Relaxed structures: CdHgTe2

Sheets with different numbers of (001) layers were taken from layered CdHgTe2, stacked as in the bulk. Indices refer to the conventional cell of the ordered crystal (P21/c). Each sheet stands free in vacuum, and its atoms and in-plane lattice relaxed.

CdHgTe2 (P21/c), relaxed in rVV10:
{"group": "P2_1/c", "cell": {"a": 6.315, "b": 6.536, "c": 14.664, "beta": 115.12}, "sites": [["Cd", "4e", 0.2521, 0.2472, 0.7519], ["Hg", "4e", 0.0939, 0.7475, 0.5895], ["Te", "4e", 0.1771, 0.5466, 0.8838], ["Te", "4e", 0.4154, 0.0538, 0.1166]]}

A sheet of CdHgTe2 (P21/c), 1 layer, relaxed in rVV10:
8
Lattice="6.3882 0 0 0 6.3882 0 0 0 17.2734" pbc="T T F"
Hg 4.812 0.022 6.644
Te 0.329 1.926 6.833
Te 2.908 4.506 6.833
Cd 1.618 0.022 8.637
Cd 4.812 3.216 8.637
Te 3.523 1.311 10.44
Te 6.102 5.12 10.44
Hg 1.618 3.216 10.629

A sheet of CdHgTe2 (P21/c), 2 layers, relaxed in rVV10:
16
Lattice="6.4774 0.0069 0 0.0064 6.3405 0 0 0 23.9125" pbc="T T F"
Hg 4.872 0.029 6.628
Te 0.323 1.908 6.814
Te 2.95 4.483 6.814
Cd 1.635 0.027 8.618
Cd 4.875 3.2 8.599
Te 3.58 1.31 10.391
Te 6.185 5.076 10.398
Hg 1.637 3.182 10.751
Hg 4.847 3.251 13.162
Te 0.299 1.357 13.515
Te 2.904 5.124 13.521
Cd 4.842 0.066 15.295
Cd 1.609 3.234 15.313
Te 3.534 1.951 17.098
Te 6.161 4.525 17.099
Hg 1.606 0.064 17.285

A sheet of CdHgTe2 (P21/c), 3 layers, relaxed in rVV10:
24
Lattice="6.5047 0 0 0 6.3324 0 0 0 30.5516" pbc="T T F"
Hg 4.894 0.031 6.631
Te 0.321 1.915 6.816
Te 2.962 4.481 6.817
Cd 1.643 0.033 8.614
Cd 4.894 3.198 8.598
Te 3.589 1.314 10.389
Te 6.211 5.071 10.394
Hg 1.642 3.187 10.75
Hg 4.869 3.243 13.145
Te 0.311 1.365 13.496
Te 2.911 5.107 13.501
Cd 4.868 0.064 15.251
Cd 1.616 3.231 15.3
Te 3.563 1.93 17.056
Te 6.164 4.521 17.051
Hg 1.617 0.052 17.407
Hg 4.894 0.108 19.802
Te 0.337 1.981 20.162
Te 2.958 4.556 20.158
Cd 4.896 3.262 21.938
Cd 1.641 0.097 21.953
Te 3.574 1.38 23.735
Te 6.215 5.147 23.735
Hg 1.642 3.264 23.92
